Relaxed structures: HfVTi2O8

Biaxial strain was applied to HfVTi2O8 in the (100) plane. Positive strain is tensile. Indices refer to the conventional cell of the ordered crystal (Cmm2). On the tetragonal axes of the simpler crystal in which Hf and V aren't told apart, (100) is of the type {110}. The atoms and the rest of the lattice relaxed, so that the only stress is the imposed one.

HfVTi2O8 (Cmm2), spin-polarized, relaxed in PBEsol (GPAW):
{"group": "Cmm2", "cell": {"a": 6.527, "b": 6.593, "c": 6.01}, "sites": [["Hf", "2a", 0, 0, 0.7493], ["O", "4d", 0.2001, 0, 0.014], ["O", "4d", 0.2045, 0, 0.4863], ["O", "4e", 0, 0.305, 0.2539], ["O", "4e", 0, 0.3142, 0.7467], ["Ti", "2a", 0, 0, 0.2506], ["Ti", "2b", 0, 0.5, 0.0059], ["V", "2b", 0, 0.5, 0.4926]]}

HfVTi2O8 (Cmm2), -1% biaxial strain in the (100) plane, spin-polarized, relaxed in PBEsol (GPAW):
{"group": "Cmm2", "cell": {"a": 6.527, "b": 6.556, "c": 5.951}, "sites": [["Hf", "2a", 0, 0, 0.251], ["O", "4d", 0.1857, 0.5, 0.2538], ["O", "4d", 0.1957, 0.5, 0.7461], ["O", "4e", 0, 0.2009, 0.9865], ["O", "4e", 0, 0.2053, 0.5139], ["Ti", "2a", 0, 0, 0.7495], ["Ti", "2b", 0, 0.5, 0.993], ["V", "2b", 0, 0.5, 0.5061]]}

HfVTi2O8 (Cmm2), -0.5% biaxial strain in the (100) plane, spin-polarized, relaxed in PBEsol (GPAW):
{"group": "Cmm2", "cell": {"a": 6.541, "b": 6.56, "c": 5.981}, "sites": [["Hf", "2a", 0, 0, 0.7489], ["O", "4d", 0.2005, 0, 0.0135], ["O", "4d", 0.205, 0, 0.486], ["O", "4e", 0, 0.3045, 0.2536], ["O", "4e", 0, 0.3143, 0.7463], ["Ti", "2a", 0, 0, 0.2503], ["Ti", "2b", 0, 0.5, 0.0078], ["V", "2b", 0, 0.5, 0.4944]]}

HfVTi2O8 (Cmm2), +0.5% biaxial strain in the (100) plane, spin-polarized, relaxed in PBEsol (GPAW):
{"group": "Cmm2", "cell": {"a": 6.513, "b": 6.626, "c": 6.042}, "sites": [["Hf", "2a", 0, 0, 0.7481], ["O", "4d", 0.1994, 0, 0.0127], ["O", "4d", 0.2045, 0, 0.4851], ["O", "4e", 0, 0.3049, 0.2525], ["O", "4e", 0, 0.3144, 0.746], ["Ti", "2a", 0, 0, 0.2492], ["Ti", "2b", 0, 0.5, 0.0123], ["V", "2b", 0, 0.5, 0.4977]]}

HfVTi2O8 (Cmm2), +1% biaxial strain in the (100) plane, spin-polarized, relaxed in PBEsol (GPAW):
{"group": "Cmm2", "cell": {"a": 6.492, "b": 6.659, "c": 6.072}, "sites": [["Hf", "2a", 0, 0, 0.7463], ["O", "4d", 0.1989, 0, 0.0104], ["O", "4d", 0.2048, 0, 0.4831], ["O", "4e", 0, 0.3038, 0.2502], ["O", "4e", 0, 0.3143, 0.7444], ["Ti", "2a", 0, 0, 0.247], ["Ti", "2b", 0, 0.5, 0.0236], ["V", "2b", 0, 0.5, 0.507]]}

HfVTi2O8 (Cmm2), +1% biaxial strain in the (100) plane, other dimensions held, spin-polarized, relaxed in PBEsol (GPAW):
{"group": "Cmm2", "cell": {"a": 6.527, "b": 6.659, "c": 6.072}, "sites": [["Hf", "2a", 0, 0, 0.7466], ["O", "4d", 0.1988, 0, 0.0108], ["O", "4d", 0.2045, 0, 0.4835], ["O", "4e", 0, 0.3044, 0.2504], ["O", "4e", 0, 0.3144, 0.7443], ["Ti", "2a", 0, 0, 0.2475], ["Ti", "2b", 0, 0.5, 0.0222], ["V", "2b", 0, 0.5, 0.5058]]}
